Crystal record: Hf4TiN5 (I4/m)

The starting structure is a calculated one from the Alexandria database (agm003658854).

Structure relaxed by r2SCAN in our DFT code. Also run on that structure: the hybrid HSE06 (our DFT code). Relaxed separately: PBEsol (our DFT code) and the machine-learned potential SevenNet-l3i5.

Computing times, on virtual CPUs of a shared AMD EPYC server
Method | k-points | One run
r2SCAN (our DFT code) | 8×8×8 | 82 s on 1 CPU
r2SCAN (VASP) | 8×8×8 | not given
PBEsol (our DFT code) | 8×8×8 | 59 s on 1 CPU
r2SCAN-L (VASP) | 8×8×8 | not given
r2SCAN+D3(BJ) (our DFT code) | 8×8×8 | 47 s on 1 CPU
MS-B86bl (VASP) | 8×8×8 | not given
HSE06 (our DFT code) | 8×8×8 | 2.5 min on 12 CPUs
SevenNet-l3i5 | n/a | under 1 s on 1 CPU
PBEsol+DMFT (w2dynamics) | 8×8×8 | not given
One run is the wall time to compute the 10-atom cell from scratch, at fixed geometry with those k-points, plus any analysis of its bands, orbitals and charges, which differs between methods. DMFT's k-points and times are for primitive cells, which can have fewer atoms, and one run covers its bands and all the iterations of its loop.

HSE06 tends to make a metal's bands too wide and its moments too large, so a GGA is often nearer to measurement. The density of states is a broadened average over interpolated bands, and can be 20% or more from the value at the Fermi level itself.

The crystal is tetragonal (I4/m). Its primitive cell in POSCAR format:
Hf4TiN5
1.0
-3.5422 3.5422 2.2417
3.5422 -3.5422 2.2417
3.5422 3.5422 -2.2417
N Ti Hf
5 1 4
Direct
0.5 0.5 0
0.0996 0.7 0.7996
0.9004 0.3 0.2004
0.3 0.0996 0.3996
0.7 0.9004 0.6004
0 0 0
0.2013 0.3965 0.5978
0.7987 0.6035 0.4022
0.6035 0.2013 0.8048
0.3965 0.7987 0.1952

At 0 K, PBEsol finds no imaginary vibration at the zone centre.

Property | Method and value
Formation energy (eV/atom) | r2SCAN gives −1.884, PBEsol gives −1.869, SevenNet-l3i5 gives −1.781
Volume per atom (Å³) | r2SCAN gives 11.25, PBEsol gives 11.06, SevenNet-l3i5 gives 11.34
Bulk modulus (GPa) | PBEsol gives 281, SevenNet-l3i5 gives 258
Density of states at E_F (states/eV per atom) | r2SCAN gives 0.36, HSE06 gives 0.29, PBEsol gives 0.37
Shear modulus (GPa) | PBEsol gives 169, SevenNet-l3i5 gives 118
Debye temperature from elasticity (K) | PBEsol gives 546, SevenNet-l3i5 gives 461
Highest phonon at Γ (cm⁻¹) | PBEsol gives 565, SevenNet-l3i5 gives 481

It has no band gap in r2SCAN, and the states at the Fermi level are mainly Hf d and Ti d. It has none in HSE06 either. Dynamical mean-field theory (PBEsol+DMFT in w2dynamics; U = 4.6 eV and J = 0.57 eV on Ti d; a static U of 6 eV on N p) describes the paramagnet at 600 K. Such results depend on U and J, and some true Mott insulators stay metals. The paramagnet is a Fermi liquid. It has a mass enhancement of 1.1 and no large unscreened d moment.